Trigonal PtCuSb2 from first principles

PtCuSb2 was built from NiCuSb2 (P-3m1) by replacing Ni by Pt.

How was it computed?
We optimised the atoms and lattice with plane-wave PBEsol in VASP, keeping the symmetry. For comparison we relaxed it with the machine-learned potential PET-OMAD-S and LDA (ABINIT).

Computing times, on virtual CPUs of a shared Intel Xeon server
Method | k-points | One run
PBEsol (VASP) | 10×10×7 | not given
LDA (ABINIT) | 10×10×7 | 4.6 min on 16 CPUs
rSCAN (VASP) | 10×10×7 | not given
PET-OMAD-S | n/a | under 1 s on 1 CPU
One run is the wall time to compute the 4-atom cell from scratch, at fixed geometry with those k-points, plus any analysis of its bands, orbitals and charges, which differs between methods.

The thermal expansion is from quasi-harmonic theory to first order, for the perfect crystal. Against 85 measured crystals, PBEsol's mean coefficient was typically 8% off in insulators and 12% in metals, mostly too low, and one time in ten a quarter off or more. The phonons were computed in supercells, with k-meshes of their own and a smearing of 0.3 eV. The learned potential's expansion is only a rough guide: typically 10% off PBEsol's, and at times a third or more. A metal's electrons add a small part, which the learned potential leaves out. Against 17 measured crystals, PBEsol was typically 15% off along one axis, and one time in ten a third off or more. The c axis is each cell's own axis of highest symmetry.

Where are the atoms?
The crystal is trigonal (P-3m1). Its primitive cell in extended XYZ format, in Å:
4
Lattice="4.1954 0 0 -2.0977 3.6333 0 0 0 5.2074" pbc="T T T"
Pt 0 0 2.604
Cu 0 0 0
Sb 0 2.422 1.339
Sb 2.098 1.211 3.868

What does the calculation predict?
Formation energy (eV/atom): PBEsol gives −0.274, LDA gives −0.250
Volume per atom (Å³): PBEsol gives 19.84, PET-OMAD-S gives 19.90, LDA gives 19.38
Mean linear thermal expansion coefficient at 300 K (10⁻⁶/K): PBEsol gives 12.4, PET-OMAD-S gives 13.7
Thermal expansion coefficient across the c axis at 300 K (10⁻⁶/K): PBEsol gives 15.1, PET-OMAD-S gives 18.3

It has no band gap in PBEsol.

What is known of its stability?
At 0 K, PBEsol finds no imaginary vibration at the zone centre.